Relaxed structures: MgSnN2

In MgSnN2, one N atom in 16 (next to 3 Mg and 2 Sn) was replaced by C or O. All runs used one cell of 32 atoms, in which the atoms and the lattice relaxed.

C substituting for N (next to 3 Mg and 2 Sn) in MgSnN2 (P-6m2), 1 in 16, relaxed in PBEsol (VASP):
{"group": "P-6m2", "cell": {"a": 7.436, "c": 8.738}, "sites": [["C", "1a", 0, 0, 0], ["Mg", "1c", "1/3", "2/3", 0], ["Mg", "1d", "1/3", "2/3", 0.5], ["Mg", "3j", 0.3461, 0.173, 0], ["Mg", "3k", 0.3338, 0.1669, 0.5], ["N", "1b", 0, 0, 0.5], ["N", "2h", "1/3", "2/3", 0.2498], ["N", "3j", 0.0005, 0.5003, 0], ["N", "3k", 0.001, 0.5005, 0.5], ["N", "6n", 0.3371, 0.1685, 0.2511], ["Sn", "2g", 0, 0, 0.2499], ["Sn", "6n", 0.0004, 0.5002, 0.2511]]}

O substituting for N (next to 3 Mg and 2 Sn) in MgSnN2 (P-6m2), 1 in 16, relaxed in PBEsol (VASP):
{"group": "P-6m2", "cell": {"a": 7.4, "c": 8.807}, "sites": [["Mg", "1c", "1/3", "2/3", 0], ["Mg", "1d", "1/3", "2/3", 0.5], ["Mg", "3j", 0.3352, 0.1676, 0], ["Mg", "3k", 0.3379, 0.1689, 0.5], ["N", "1b", 0, 0, 0.5], ["N", "2h", "1/3", "2/3", 0.2507], ["N", "3j", 0.0006, 0.5003, 0], ["N", "3k", 0.501, 0.002, 0.5], ["N", "6n", 0.3283, 0.1642, 0.2463], ["O", "1a", 0, 0, 0], ["Sn", "2g", 0, 0, 0.2612], ["Sn", "6n", 0.0013, 0.5007, 0.2496]]}
